Crystal record: Ba2Li2CoO2Se2 (I4/mmm)

Ba2Li2CoO2Se2 was modelled from Ba2Ag2CoO2Se2 (I4/mmm) by replacing Ag by Li.

Structure relaxed by PBEsol in our DFT code. Relaxed separately: the machine-learned potential PET-OMat-S.

Computing times, on virtual CPUs of a shared AMD EPYC server
Method | k-points | One run
PBEsol (our DFT code) | 9×9×9 | 90 s on 1 CPU
r2SCAN (our DFT code) | 9×9×9 | 1.9 min on 1 CPU
mBEEF (VASP) | 9×9×9 | not given
HSE06 (VASP) | 5×5×5 | not given
PET-OMat-S | n/a | under 1 s on 1 CPU
PBEsol+DMFT (w2dynamics) | 10×10×10 | not given
One run is the wall time to compute the 9-atom cell from scratch, at fixed geometry with those k-points, plus any analysis of its bands, orbitals and charges, which differs between methods. DMFT's k-points and times are for primitive cells, which can have fewer atoms, and one run covers its bands and all the iterations of its loop.

The density of states is a broadened average over interpolated bands, and can be 20% or more from the value at the Fermi level itself. Bulk Ba2Li2CoO2Se2 was computed with parallel spins. At its relaxed geometry under PBEsol, the lower of two antiparallel starts ends within 15 meV per magnetic atom, so the true order is left open.

Property | PBEsol | PET-OMat-S
Formation energy (eV/atom) | −1.669 | n/a
Spin moment per atom (μB) | 0.25 | n/a
Volume per atom (Å³) | 18.12 | 19.66
Bulk modulus (GPa) | 63 | 57
Density of states at E_F (states/eV per atom) | 0.29 | n/a
Shear modulus (GPa) | 38 | 33
Debye temperature from elasticity (K) | 332 | 315
Highest phonon at Γ (cm⁻¹) | 435 | 404

It has no band gap in PBEsol, and the states at the Fermi level are mainly Co d. The hybrid HSE06 in our DFT code has no result, as its electronic state failed the program's own checks. Dynamical mean-field theory (PBEsol+DMFT in w2dynamics; U = 8.1 eV and J = 0.88 eV on Co d; a static U of 8 eV on O p and 3 eV on Se p) describes the paramagnet at 600 K. Such results depend on U and J, and a gap is typically 0.6 eV off. The paramagnet is an insulator, whose states are 51% Co d just below the gap and 65% just above. It has a gap of about 2.2 eV and unscreened d moments of up to 2.8 μB.

At 0 K, PBEsol finds no imaginary vibration at the zone centre, though PET-OMat-S finds it unstable, with imaginary vibration in a supercell of 36 atoms (down to 112i cm⁻¹).

The crystal is tetragonal (I4/mmm). Its primitive cell in POSCAR format:
Ba2Li2CoO2Se2
1.0
0 -3.9603 0
-3.9603 0 0
1.9802 -1.9802 -10.3965
O Co Se Li Ba
2 1 2 2 2
Direct
0.5 0 0
0 0.5 0
0 0 0
0.1753 0.8247 0.6494
0.8247 0.1753 0.3506
0.75 0.75 0.5
0.25 0.25 0.5
0.4093 0.5907 0.1815
0.5907 0.4093 0.8185